Relaxed structures: Ba2Au5Ge3

One point defect at a time was put into Ba2Au5Ge3: Au-on-Ge antisite (4-fold site); Ba vacancy; Au vacancy (site 2 of 4). The perfect cell has 30 atoms. Its lattice was held, and the atoms relaxed.

Ba2Au5Ge3 (P-4m2), relaxed in r2SCAN:
{"group": "P-4m2", "cell": {"a": 4.741, "c": 10.518}, "sites": [["Au", "1a", 0, 0, 0], ["Au", "1b", 0.5, 0.5, 0], ["Au", "1c", 0.5, 0.5, 0.5], ["Au", "2g", 0, 0.5, 0.1446], ["Ba", "2g", 0, 0.5, 0.7572], ["Ge", "1d", 0, 0, 0.5], ["Ge", "2g", 0, 0.5, 0.3829]]}

Ba2Au5Ge3 (P-4m2), relaxed in PBEsol:
{"group": "P-4m2", "cell": {"a": 4.657, "c": 10.53}, "sites": [["Au", "1a", 0, 0, 0], ["Au", "1b", 0.5, 0.5, 0], ["Au", "1c", 0.5, 0.5, 0.5], ["Au", "2g", 0, 0.5, 0.1441], ["Ba", "2g", 0, 0.5, 0.7575], ["Ge", "1d", 0, 0, 0.5], ["Ge", "2g", 0, 0.5, 0.3806]]}

A neutral Au-on-Ge antisite (4-fold site) in Ba2Au5Ge3 (P-4m2), 30-atom cell, relaxed in r2SCAN:
{"group": "C222", "cell": {"a": 6.705, "b": 20.114, "c": 10.518}, "sites": [["Au", "2a", 0, 0, 0], ["Au", "2b", 0, 0.5, 0], ["Au", "2c", 0, 0.5, 0.5], ["Au", "2d", 0, 0, 0.5], ["Au", "4g", 0, 0.1601, 0], ["Au", "4g", 0, 0.3394, 0], ["Au", "4h", 0, 0.1719, 0.5], ["Au", "4k", 0.25, 0.25, 0.1324], ["Au", "8l", 0.2498, 0.4188, 0.8483], ["Ba", "4k", 0.25, 0.25, 0.7647], ["Ba", "8l", 0.2496, 0.0835, 0.2469], ["Ge", "4h", 0, 0.3305, 0.5], ["Ge", "4k", 0.25, 0.25, 0.3729], ["Ge", "8l", 0.2499, 0.085, 0.6106]]}

A neutral Au-on-Ge antisite (4-fold site) in Ba2Au5Ge3 (P-4m2), 30-atom cell, relaxed in PBEsol:
{"group": "C222", "cell": {"a": 6.586, "b": 19.757, "c": 10.53}, "sites": [["Au", "2a", 0, 0, 0], ["Au", "2b", 0, 0.5, 0], ["Au", "2c", 0, 0.5, 0.5], ["Au", "2d", 0, 0, 0.5], ["Au", "4g", 0, 0.1555, 0], ["Au", "4g", 0, 0.3443, 0], ["Au", "4h", 0, 0.1747, 0.5], ["Au", "4k", 0.25, 0.25, 0.1224], ["Au", "8l", 0.2497, 0.0794, 0.8449], ["Ba", "4k", 0.25, 0.25, 0.7703], ["Ba", "8l", 0.2494, 0.4162, 0.2487], ["Ge", "4h", 0, 0.3273, 0.5], ["Ge", "4k", 0.25, 0.25, 0.3632], ["Ge", "8l", 0.2481, 0.0857, 0.6094]]}

A neutral Ba vacancy in Ba2Au5Ge3 (P-4m2), 30-atom cell, relaxed in r2SCAN:
29
Lattice="4.7409 4.7409 0 -9.4818 4.7409 0 0 0 10.5177" pbc="T T T"
Au 0.022 0.25 0.051
Au -2.125 2.383 0.055
Au 2.125 2.358 0.055
Au -0.022 4.491 0.051
Au -7.086 4.735 1.546
Au -2.396 4.747 1.546
Au 2.37 4.741 1.513
Ba 0.038 7.063 2.481
Ba -4.779 7.16 2.481
Ge -7.119 4.718 4.03
Ge 2.37 4.741 3.993
Ge -2.363 4.764 4.03
Ge 4.728 4.727 5.186
Ge 0.013 4.755 5.186
Au -2.442 2.393 5.256
Ge -4.741 4.741 5.287
Au -7.04 7.089 5.256
Au -2.37 7.111 5.305
Ge 0 2.37 6.273
Ge -0.017 7.071 6.574
Ge -4.724 7.152 6.574
Ba -7.095 4.731 8.006
Ba 2.37 4.741 7.977
Ba -2.387 4.751 8.006
Au 0 2.37 8.732
Au 0.11 6.996 9.135
Au -4.851 7.227 9.135
Au -4.741 4.741 10.493
Au -2.37 7.111 10.505

A neutral Ba vacancy in Ba2Au5Ge3 (P-4m2), 30-atom cell, relaxed in PBEsol:
29
Lattice="4.6568 4.6568 0 -9.3136 4.6568 0 0 0 10.5301" pbc="T T T"
Au 0.024 0.247 0.038
Au -2.08 2.346 0.044
Au 2.08 2.311 0.044
Au -0.024 4.41 0.038
Au -6.963 4.644 1.536
Au -2.351 4.67 1.536
Au 2.328 4.657 1.49
Ba 0.041 6.94 2.466
Ba -4.698 7.03 2.466
Ge -7.006 4.659 4.007
Ge -2.308 4.655 4.007
Ge 2.328 4.657 3.956
Ge 0.024 4.744 5.217
Ge -4.68 9.226 5.217
Au -2.416 2.334 5.264
Ge -4.657 4.657 5.286
Au -6.898 6.979 5.264
Au -2.328 6.985 5.309
Ge 0 2.328 6.274
Ge -4.636 6.983 6.642
Ge -0.021 6.987 6.642
Ba -6.973 4.643 8.024
Ba -2.34 4.67 8.024
Ba 2.328 4.657 7.995
Au 0 2.328 8.726
Au 0.114 6.872 9.176
Au -4.771 7.099 9.176
Au -4.657 4.657 10.51
Au -2.328 6.985 10.516

A neutral Au vacancy (site 2 of 4) in Ba2Au5Ge3 (P-4m2), 30-atom cell, relaxed in r2SCAN:
{"group": "C222", "cell": {"a": 6.705, "b": 20.114, "c": 10.518}, "sites": [["Au", "2a", 0, 0, 0], ["Au", "2c", 0, 0.5, 0.5], ["Au", "4g", 0, 0.1751, 0], ["Au", "4g", 0, 0.3287, 0], ["Au", "4h", 0, 0.1611, 0.5], ["Au", "4k", 0.25, 0.25, 0.1571], ["Au", "8l", 0.2484, 0.0872, 0.8628], ["Ba", "4k", 0.25, 0.25, 0.7487], ["Ba", "8l", 0.2462, 0.4179, 0.2346], ["Ge", "2d", 0, 0, 0.5], ["Ge", "4h", 0, 0.3377, 0.5], ["Ge", "4k", 0.25, 0.25, 0.393], ["Ge", "8l", 0.2481, 0.4193, 0.6224]]}

A neutral Au vacancy (site 2 of 4) in Ba2Au5Ge3 (P-4m2), 30-atom cell, relaxed in PBEsol:
{"group": "C222", "cell": {"a": 6.586, "b": 19.757, "c": 10.53}, "sites": [["Au", "2a", 0, 0, 0], ["Au", "2c", 0, 0.5, 0.5], ["Au", "4g", 0, 0.1758, 0], ["Au", "4g", 0, 0.3259, 0], ["Au", "4h", 0, 0.1601, 0.5], ["Au", "4k", 0.25, 0.25, 0.16], ["Au", "8l", 0.2483, 0.4129, 0.8663], ["Ba", "4k", 0.25, 0.25, 0.7469], ["Ba", "8l", 0.2469, 0.4177, 0.2332], ["Ge", "2d", 0, 0, 0.5], ["Ge", "4h", 0, 0.34, 0.5], ["Ge", "4k", 0.25, 0.25, 0.3944], ["Ge", "8l", 0.2486, 0.4198, 0.6273]]}
